Relaxed structures: Rh3In

In Rh3In, one In atom in 8 was replaced by Zn, Ge or Tl. All runs used one cell of 32 atoms, in which the atoms and the lattice relaxed.

Zn substituting for In in Rh3In (I4/mmm), 1 in 8, relaxed in r2SCAN:
{"group": "I4/mmm", "cell": {"a": 7.88, "c": 15.345}, "sites": [["In", "2a", 0, 0, 0], ["In", "4c", 0, 0.5, 0], ["In", "8f", 0.25, 0.25, 0.25], ["Rh", "4d", 0, 0.5, 0.25], ["Rh", "4e", 0, 0, 0.2499], ["Rh", "8h", 0.2454, 0.2454, 0.5], ["Rh", "16n", 0, 0.2448, 0.3773], ["Rh", "16n", 0, 0.2507, 0.1246], ["Zn", "2b", 0, 0, 0.5]]}

Zn substituting for In in Rh3In (I4/mmm), 1 in 8, relaxed in PBEsol:
{"group": "I4/mmm", "cell": {"a": 7.829, "c": 15.298}, "sites": [["In", "2a", 0, 0, 0], ["In", "4c", 0, 0.5, 0], ["In", "8f", 0.25, 0.25, 0.25], ["Rh", "4d", 0, 0.5, 0.25], ["Rh", "4e", 0, 0, 0.2498], ["Rh", "8h", 0.2455, 0.2455, 0.5], ["Rh", "16n", 0, 0.245, 0.3772], ["Rh", "16n", 0, 0.2507, 0.1246], ["Zn", "2b", 0, 0, 0.5]]}

Ge substituting for In in Rh3In (I4/mmm), 1 in 8, relaxed in r2SCAN:
{"group": "I4/mmm", "cell": {"a": 7.911, "c": 15.253}, "sites": [["Ge", "2b", 0, 0, 0.5], ["In", "2a", 0, 0, 0], ["In", "4c", 0, 0.5, 0], ["In", "8f", 0.25, 0.25, 0.25], ["Rh", "4d", 0, 0.5, 0.25], ["Rh", "4e", 0, 0, 0.2504], ["Rh", "8h", 0.2477, 0.2477, 0.5], ["Rh", "16n", 0, 0.2444, 0.3788], ["Rh", "16n", 0, 0.2509, 0.1248]]}

Ge substituting for In in Rh3In (I4/mmm), 1 in 8, relaxed in PBEsol:
{"group": "I4/mmm", "cell": {"a": 7.856, "c": 15.219}, "sites": [["Ge", "2b", 0, 0, 0.5], ["In", "2a", 0, 0, 0], ["In", "4c", 0, 0.5, 0], ["In", "8f", 0.25, 0.25, 0.25], ["Rh", "4d", 0, 0.5, 0.25], ["Rh", "4e", 0, 0, 0.2503], ["Rh", "8h", 0.2474, 0.2474, 0.5], ["Rh", "16n", 0, 0.2447, 0.3784], ["Rh", "16n", 0, 0.2509, 0.1248]]}

Tl substituting for In in Rh3In (I4/mmm), 1 in 8, relaxed in r2SCAN:
{"group": "I4/mmm", "cell": {"a": 7.931, "c": 15.39}, "sites": [["In", "2a", 0, 0, 0], ["In", "4c", 0, 0.5, 0], ["In", "8f", 0.25, 0.25, 0.25], ["Rh", "4d", 0, 0.5, 0.25], ["Rh", "4e", 0, 0, 0.2501], ["Rh", "8h", 0.2479, 0.2479, 0], ["Rh", "16n", 0, 0.2496, 0.1252], ["Rh", "16n", 0, 0.2519, 0.3741], ["Tl", "2b", 0, 0, 0.5]]}

Tl substituting for In in Rh3In (I4/mmm), 1 in 8, relaxed in PBEsol:
{"group": "I4/mmm", "cell": {"a": 7.875, "c": 15.351}, "sites": [["In", "2a", 0, 0, 0], ["In", "4c", 0, 0.5, 0], ["In", "8f", 0.25, 0.25, 0.25], ["Rh", "4d", 0, 0.5, 0.25], ["Rh", "4e", 0, 0, 0.2501], ["Rh", "8h", 0.2481, 0.2481, 0], ["Rh", "16n", 0, 0.2497, 0.1252], ["Rh", "16n", 0, 0.2517, 0.3742], ["Tl", "2b", 0, 0, 0.5]]}
